Tetragonal Ti4MoCu3 from first principles

This crystal was derived from Ti4CoCu3 (P4mm; itself made from TiCu by substitution) by replacing Co by Rh, then replacing Rh by Mo.

We optimised the atoms and lattice with plane-wave r2SCAN in our DFT code, keeping the symmetry. For comparison we relaxed it with the hybrid HSE06 (our DFT code), PBEsol (our DFT code) and the machine-learned potential SevenNet-0.

Computing times, on virtual CPUs of a shared AMD EPYC server
Method | k-points | One run
r2SCAN (our DFT code) | 9×9×7 | 75 s on 1 CPU
PBEsol (our DFT code) | 9×9×7 | 56 s on 1 CPU
revTPSS (VASP) | 9×9×7 | not given
rMS-RPBEl (VASP) | 9×9×7 | not given
HSE06 (our DFT code) | 7×7×6 | 58 s on 6 CPUs
SevenNet-0 | n/a | under 1 s on 1 CPU
One run is the wall time to compute the 8-atom cell from scratch, at fixed geometry with those k-points, plus any analysis of its bands, orbitals and charges, which differs between methods.

HSE06 tends to make a metal's bands too wide and its moments too large, so a GGA is often nearer to measurement. The density of states is a broadened average over interpolated bands, and can be 20% or more from the value at the Fermi level itself.

The crystal is tetragonal (P4mm). Its primitive cell in extended XYZ format, in Å:
8
Lattice="4.4706 0 0 0 4.4706 0 0 0 5.8333" pbc="T T T"
Ti 0 2.235 3.743
Ti 2.235 2.235 1.968
Ti 2.235 0 3.743
Ti 0 0 2.192
Mo 0 0 5.164
Cu 0 2.235 0.7
Cu 2.235 2.235 5.124
Cu 2.235 0 0.7

At 0 K, r2SCAN finds no imaginary vibration at the zone centre, though SevenNet-0 finds it unstable, with imaginary vibration at the zone centre (down to 28i cm⁻¹).

Property | r2SCAN | HSE06 | PBEsol | SevenNet-0
Formation energy (eV/atom) | 0.008 | 0.074 | −0.005 | −0.105
Volume per atom (Å³) | 14.57 | 14.67 | 14.24 | 15.02
Bulk modulus (GPa) | n/a | 144 | 151 | n/a
Density of states at E_F (states/eV per atom) | 0.81 | 0.61 | 0.85 | n/a
Shear modulus (GPa) | n/a | 52 | 53 | n/a
Debye temperature from elasticity (K) | n/a | 378 | 380 | n/a
Highest phonon at Γ (cm⁻¹) | 286 | 292 | 285 | 229

It has no band gap in r2SCAN. It has none in HSE06 either. mBEEF in the program VASP has no result, as its relaxation didn't settle in 14 steps.